Crystal record: RbCu3TeSe (P3m1)

This crystal was built from CsCu3SSe (P3m1) by replacing Cs by Rb, then replacing S by Te.

Method
The geometry is from HSE06 (our DFT code, 420 eV cutoff) under symmetry constraints. Values from r2SCAN (our DFT code) and the machine-learned potential MACE-MPA-0 follow a separate relaxation.

Computing times, on virtual CPUs of a shared Intel Xeon server
Method | k-points | One run
HSE06 (our DFT code) | 5×5×4 | 2.9 min on 2 CPUs
r2SCAN (our DFT code) | 5×5×4 | 68 s on 1 CPU
rSCAN (GPAW) | 5×5×4 | not given
DD-PBE0 (VASP) | 3×3×2 | not given
MACE-MPA-0 | n/a | under 1 s on 1 CPU
One run is the wall time to compute the 6-atom cell from scratch, at fixed geometry with those k-points, plus any analysis of its bands, orbitals and charges, which differs between methods. One run of DD-PBE0 (VASP) leaves out the run for its permittivity.

Spin-orbit coupling is left out of the properties listed below, though the crystal holds Te.

Structure
The crystal is trigonal (P3m1). Its primitive cell in fractional coordinates:
a, b, c = 5.52, 5.52, 7.117 Å; α, β, γ = 90°, 90°, 120°
Te 0.6667 0.3333 0.2447
Cu 0.4985 0.5015 0.5079
Cu 0.4985 0.9971 0.5079
Cu 0.0029 0.5015 0.5079
Se 0.3333 0.6667 0.7445
Rb 0 0 0.9673

Rb has 3 Se at 3.56 and 3 Te at 3.75 Å.

Properties
Band gap (eV): HSE06 gives 2.39, r2SCAN gives 1.28
Formation energy (eV/atom): HSE06 gives −0.515, r2SCAN gives −0.413, MACE-MPA-0 gives −0.351
Volume per atom (Å³): HSE06 gives 31.30, r2SCAN gives 29.42, MACE-MPA-0 gives 30.09
Bulk modulus (GPa): MACE-MPA-0 gives 18
Harmonic-mean electron mass (m_e): r2SCAN gives 0.375
Harmonic-mean hole mass (m_e): r2SCAN gives 0.53

In HSE06 the gap is indirect. Local-orbital WC in the program SIESTA disagrees on the formation energy, giving −0.140 eV/atom. mBEEF in the program VASP has no result, as its relaxation didn't settle in 14 steps.

Stability
At 0 K, HSE06 finds no imaginary vibration at the zone centre, though local-orbital WC in the program SIESTA finds it unstable, with imaginary vibration at the zone centre (down to 53i cm⁻¹).